Relaxed structures: Ga4PSb3

Biaxial strain was applied to Ga4PSb3 in the (001) plane. Positive strain is tensile. Indices refer to the conventional cell of the ordered crystal (Cm). On the hexagonal axes of the simpler crystal in which P and Sb aren't told apart, (001) is of the type {10-11}. The atoms and the rest of the lattice relaxed, so that the only stress is the imposed one.

Ga4PSb3 (Cm), relaxed in r2SCAN:
{"group": "Cm", "cell": {"a": 15.658, "b": 4.203, "c": 7.281, "beta": 117.62}, "sites": [["Ga", "2a", 0.0011, 0, 0.6485], ["Ga", "2a", 0.009, 0.5, 0.1927], ["Ga", "2a", 0.2376, 0, 0.5742], ["Ga", "2a", 0.2507, 0.5, 0.0822], ["P", "2a", 0.0626, 0, 0.3987], ["Sb", "2a", 0.063, 0.5, 0.893], ["Sb", "2a", 0.3089, 0.5, 0.4775], ["Sb", "2a", 0.3173, 0, 0.9834]]}

Ga4PSb3 (Cm), relaxed in HSE06:
{"group": "Cm", "cell": {"a": 15.67, "b": 4.21, "c": 7.292, "beta": 117.66}, "sites": [["Ga", "2a", 0.2492, 0, 0.9176], ["Ga", "2a", 0.2623, 0.5, 0.4257], ["Ga", "2a", 0.4911, 0, 0.8076], ["Ga", "2a", 0.4988, 0.5, 0.3512], ["P", "2a", 0.4375, 0.5, 0.6017], ["Sb", "2a", 0.1828, 0.5, 0.0167], ["Sb", "2a", 0.191, 0, 0.5223], ["Sb", "2a", 0.4371, 0, 0.107]]}

Ga4PSb3 (Cm), -0.8% biaxial strain in the (001) plane, relaxed in r2SCAN:
{"group": "Cm", "cell": {"a": 15.533, "b": 4.17, "c": 7.293, "beta": 117.21}, "sites": [["Ga", "2a", 0.0009, 0, 0.649], ["Ga", "2a", 0.0092, 0.5, 0.1939], ["Ga", "2a", 0.2377, 0, 0.5748], ["Ga", "2a", 0.2506, 0.5, 0.0822], ["P", "2a", 0.0626, 0, 0.3995], ["Sb", "2a", 0.0627, 0.5, 0.8936], ["Sb", "2a", 0.3088, 0.5, 0.4754], ["Sb", "2a", 0.3176, 0, 0.9818]]}

Ga4PSb3 (Cm), -0.8% biaxial strain in the (001) plane, relaxed in PBEsol:
{"group": "Cm", "cell": {"a": 15.468, "b": 4.156, "c": 7.272, "beta": 117.21}, "sites": [["Ga", "2a", 0.2493, 0, 0.918], ["Ga", "2a", 0.2627, 0.5, 0.4249], ["Ga", "2a", 0.49, 0, 0.8049], ["Ga", "2a", 0.4993, 0.5, 0.3516], ["P", "2a", 0.4377, 0.5, 0.6009], ["Sb", "2a", 0.1818, 0.5, 0.0182], ["Sb", "2a", 0.1914, 0, 0.5247], ["Sb", "2a", 0.4375, 0, 0.1066]]}

Ga4PSb3 (Cm), -0.8% biaxial strain in the (001) plane, relaxed in HSE06:
{"group": "Cm", "cell": {"a": 15.544, "b": 4.176, "c": 7.304, "beta": 117.25}, "sites": [["Ga", "2a", 0.2493, 0, 0.9176], ["Ga", "2a", 0.2622, 0.5, 0.4252], ["Ga", "2a", 0.4908, 0, 0.8065], ["Ga", "2a", 0.4989, 0.5, 0.3507], ["P", "2a", 0.4375, 0.5, 0.601], ["Sb", "2a", 0.1826, 0.5, 0.0183], ["Sb", "2a", 0.1911, 0, 0.5243], ["Sb", "2a", 0.4374, 0, 0.1063]]}

Ga4PSb3 (Cm), -1.6% biaxial strain in the (001) plane, relaxed in r2SCAN:
{"group": "Cm", "cell": {"a": 15.408, "b": 4.137, "c": 7.306, "beta": 116.8}, "sites": [["Ga", "2a", 0.2495, 0, 0.9178], ["Ga", "2a", 0.2622, 0.5, 0.4246], ["Ga", "2a", 0.4905, 0, 0.8049], ["Ga", "2a", 0.4992, 0.5, 0.3505], ["P", "2a", 0.4374, 0.5, 0.5997], ["Sb", "2a", 0.1821, 0.5, 0.0197], ["Sb", "2a", 0.1913, 0, 0.5267], ["Sb", "2a", 0.4375, 0, 0.1058]]}

Ga4PSb3 (Cm), -1.6% biaxial strain in the (001) plane, relaxed in PBEsol:
{"group": "Cm", "cell": {"a": 15.343, "b": 4.122, "c": 7.287, "beta": 116.79}, "sites": [["Ga", "2a", 0.2495, 0, 0.918], ["Ga", "2a", 0.2626, 0.5, 0.4243], ["Ga", "2a", 0.4898, 0, 0.8037], ["Ga", "2a", 0.4994, 0.5, 0.351], ["P", "2a", 0.4377, 0.5, 0.6001], ["Sb", "2a", 0.1815, 0.5, 0.02], ["Sb", "2a", 0.1915, 0, 0.5269], ["Sb", "2a", 0.4378, 0, 0.1059]]}

Ga4PSb3 (Cm), -1.6% biaxial strain in the (001) plane, relaxed in HSE06:
{"group": "Cm", "cell": {"a": 15.419, "b": 4.143, "c": 7.317, "beta": 116.84}, "sites": [["Ga", "2a", 0.2495, 0, 0.9175], ["Ga", "2a", 0.2621, 0.5, 0.4246], ["Ga", "2a", 0.4906, 0, 0.8053], ["Ga", "2a", 0.499, 0.5, 0.3502], ["P", "2a", 0.4375, 0.5, 0.6002], ["Sb", "2a", 0.1823, 0.5, 0.0198], ["Sb", "2a", 0.1912, 0, 0.5263], ["Sb", "2a", 0.4376, 0, 0.1058]]}

Ga4PSb3 (Cm), -2.4% biaxial strain in the (001) plane, relaxed in r2SCAN:
{"group": "Cm", "cell": {"a": 15.283, "b": 4.103, "c": 7.319, "beta": 116.38}, "sites": [["Ga", "2a", 0.2496, 0, 0.9174], ["Ga", "2a", 0.2622, 0.5, 0.424], ["Ga", "2a", 0.4904, 0, 0.804], ["Ga", "2a", 0.4991, 0.5, 0.3501], ["P", "2a", 0.4374, 0.5, 0.5993], ["Sb", "2a", 0.1819, 0.5, 0.0213], ["Sb", "2a", 0.1913, 0, 0.5283], ["Sb", "2a", 0.4378, 0, 0.1053]]}

Ga4PSb3 (Cm), -2.4% biaxial strain in the (001) plane, relaxed in PBEsol:
{"group": "Cm", "cell": {"a": 15.219, "b": 4.088, "c": 7.303, "beta": 116.36}, "sites": [["Ga", "2a", 0.2497, 0, 0.918], ["Ga", "2a", 0.2625, 0.5, 0.4236], ["Ga", "2a", 0.4895, 0, 0.8024], ["Ga", "2a", 0.4995, 0.5, 0.3504], ["P", "2a", 0.4377, 0.5, 0.5992], ["Sb", "2a", 0.1812, 0.5, 0.0216], ["Sb", "2a", 0.1916, 0, 0.5292], ["Sb", "2a", 0.4382, 0, 0.1053]]}

Ga4PSb3 (Cm), -2.4% biaxial strain in the (001) plane, relaxed in HSE06:
{"group": "Cm", "cell": {"a": 15.294, "b": 4.109, "c": 7.33, "beta": 116.42}, "sites": [["Ga", "2a", 0.2495, 0, 0.9172], ["Ga", "2a", 0.2621, 0.5, 0.424], ["Ga", "2a", 0.4905, 0, 0.8044], ["Ga", "2a", 0.499, 0.5, 0.3497], ["P", "2a", 0.4375, 0.5, 0.5997], ["Sb", "2a", 0.182, 0.5, 0.0215], ["Sb", "2a", 0.1912, 0, 0.5281], ["Sb", "2a", 0.4378, 0, 0.1052]]}

Ga4PSb3 (Cm), -2.4% biaxial strain in the (001) plane, other dimensions held, relaxed in r2SCAN:
{"group": "Cm", "cell": {"a": 15.283, "b": 4.103, "c": 7.244, "beta": 117.06}, "sites": [["Ga", "2a", 0.2495, 0, 0.9181], ["Ga", "2a", 0.2624, 0.5, 0.4246], ["Ga", "2a", 0.4901, 0, 0.8044], ["Ga", "2a", 0.4993, 0.5, 0.351], ["P", "2a", 0.4376, 0.5, 0.6], ["Sb", "2a", 0.1818, 0.5, 0.0196], ["Sb", "2a", 0.1914, 0, 0.5264], ["Sb", "2a", 0.4378, 0, 0.1057]]}

Ga4PSb3 (Cm), -2.4% biaxial strain in the (001) plane, other dimensions held, relaxed in PBEsol:
{"group": "Cm", "cell": {"a": 15.219, "b": 4.088, "c": 7.219, "beta": 117.07}, "sites": [["Ga", "2a", 0.2493, 0, 0.9186], ["Ga", "2a", 0.2628, 0.5, 0.4244], ["Ga", "2a", 0.4892, 0, 0.803], ["Ga", "2a", 0.4996, 0.5, 0.3514], ["P", "2a", 0.438, 0.5, 0.6002], ["Sb", "2a", 0.1811, 0.5, 0.0197], ["Sb", "2a", 0.1918, 0, 0.5268], ["Sb", "2a", 0.438, 0, 0.1058]]}

Ga4PSb3 (Cm), -2.4% biaxial strain in the (001) plane, other dimensions held, relaxed in HSE06:
{"group": "Cm", "cell": {"a": 15.294, "b": 4.109, "c": 7.254, "beta": 117.09}, "sites": [["Ga", "2a", 0.2494, 0, 0.9178], ["Ga", "2a", 0.2622, 0.5, 0.4245], ["Ga", "2a", 0.4902, 0, 0.8048], ["Ga", "2a", 0.4991, 0.5, 0.3507], ["P", "2a", 0.4377, 0.5, 0.6005], ["Sb", "2a", 0.182, 0.5, 0.0197], ["Sb", "2a", 0.1913, 0, 0.5261], ["Sb", "2a", 0.4379, 0, 0.1057]]}
